NbMo3CN (Imm2)

This crystal was derived from TiMo3CN (Imm2; itself made from Mo2N by substitution) by replacing Ti by Nb.

How was it computed?
The geometry is from r2SCAN (our DFT code, 500 eV cutoff) under symmetry constraints. Values from PBEsol (our DFT code) follow a separate relaxation.

Computing times, on virtual CPUs of a shared AMD EPYC server
Method | k-points | One run
r2SCAN (our DFT code) | 13×13×13 | 2.4 min on 1 CPU
PBEsol (our DFT code) | 13×13×13 | 1.7 min on 1 CPU
MS-B86bl (VASP) | 13×13×13 | not given
SCAN (VASP) | 13×13×13 | not given
HSE06 (our DFT code) | 11×11×11 | 57 s on 12 CPUs
One run is the wall time to compute the 6-atom cell from scratch, at fixed geometry with those k-points, plus any analysis of its bands, orbitals and charges, which differs between methods.

The formation energy's elemental references include diamond-cubic C. The plasma energy is the unscreened one, from the bands' slopes on the Fermi surface, which was sampled on a fine grid of its own, and not on the k-mesh. It is not the plasmon's energy, which is shifted by transitions between bands. Among metals that have been measured, Drude fits to optical data mostly come within 10% of such values for simple and noble metals. They are up to about 40% lower for transition metals and their compounds, and lower still for strongly correlated ones. The mean over directions is a root mean square. The resistivity is only the part that phonons cause in a perfect, ordered crystal, by the Boltzmann equation with harmonic phonons and no thermal expansion. In tests, half of 74 compounds measured 1.1 to 2 times r2SCAN's value, or 1.2 to 2.1 times PBEsol's, in part from their defects. A quarter measured more, carbides often several times as much, and a few about a third less than was computed. The mean over directions is the inverse of the mean conductivity, and is near a polycrystal's value.

What does the calculation predict?
Formation energy (eV/atom): r2SCAN gives −0.388, PBEsol gives −0.427
Volume per atom (Å³): r2SCAN gives 12.41, PBEsol gives 12.20
Resistivity from phonons at 300 K (mean over directions), in μΩ cm: r2SCAN gives 39.6, PBEsol gives 30.9
Drude plasma energy (mean over directions), in eV: r2SCAN gives 3.29, PBEsol gives 3.57

It has no band gap in r2SCAN, and the states at the Fermi level are mainly Mo d. It has none in HSE06 either.

What is known of its stability?
At 0 K, r2SCAN finds no imaginary vibration in a supercell of 384 atoms.

Where are the atoms?
{"space_group": "Imm2 (No. 44)", "abc_angstrom": [4.298, 4.314, 8.031], "angles": [90, 90, 90], "sites": [["C", "2a", 0, 0, 0.4934], ["N", "2b", 0.5, 0, 0.2527], ["Nb", "2a", 0, 0, 0.7599], ["Mo", "2b", 0, 0.5, 0.4916], ["Mo", "2a", 0, 0, 0.2338], ["Mo", "2b", 0, 0.5, 0.0187]]}